Ge2SeSO6 (Pm)

This crystal was derived from PbSO3 (P21/m) by replacing 50% of the S by Se in an ordered pattern, then replacing Pb by Ge.

How was it computed?
VASP relaxed the cell in PBEsol, with PBE PAW potentials (O, S, Ge_d, Se), a 520 eV cutoff, Gaussian smearing of 0.02 eV. That geometry also served for the hybrid HSE06@PBE (GPAW).

Computing times, on virtual CPUs of a shared server
Method | k-points | One run
PBEsol (VASP) | 7×5×5 | not given
r2SCAN (VASP) | 7×5×5 | not given
HSE06@PBE (GPAW) | 4×3×3 | 2.8 min on 4 CPUs
One run is the wall time to compute the 10-atom cell from scratch, at fixed geometry with those k-points, plus any analysis of its bands, orbitals and charges, which differs between methods.

The HSE06@PBE k-mesh misses a band edge, which was reached by a step of 0.13 eV along the PBEsol bands. The formation energy's elemental references include the S8 molecule.

Where are the atoms?
The crystal is monoclinic (Pm). Its primitive cell in JSON:
{"lattice_angstrom": [[1.4697, -4.31, 0.0], [0.0, 0.0, 5.3597], [-6.8136, 0.1862, 0.0]], "species": ["O", "O", "O", "O", "O", "O", "Se", "S", "Ge", "Ge"], "fractional": [[0.2219, 0.0218, 0.2919], [0.764, 0.5051, 0.6959], [0.764, 0.9949, 0.6959], [0.2219, 0.4782, 0.2919], [0.7638, 0.25, 0.07], [0.2738, 0.75, 0.9415], [0.8639, 0.75, 0.8701], [0.1295, 0.25, 0.1417], [0.4882, 0.25, 0.7498], [0.5092, 0.75, 0.2512]]}

What is known of its stability?
At 0 K, the machine-learned potential SevenNet-l3i5 finds no imaginary vibration in a supercell of 80 atoms.

What does the calculation predict?
Method | Band gap (eV) | Formation energy (eV/atom) | Volume per atom (Å³)
PBEsol | 2.59 | −1.058 | 15.59
HSE06@PBE | 3.83 | n/a | n/a

In PBEsol the gap is indirect; the valence edge is mainly O p and Ge s; the conduction edge is mainly Ge p and O s. The machine-learned potential SevenNet-l3i5 disagrees on the volume per atom, giving 19.63 Å³. Local-orbital PBEsol in the program SIESTA disagrees on the volume per atom, giving 14.11 Å³.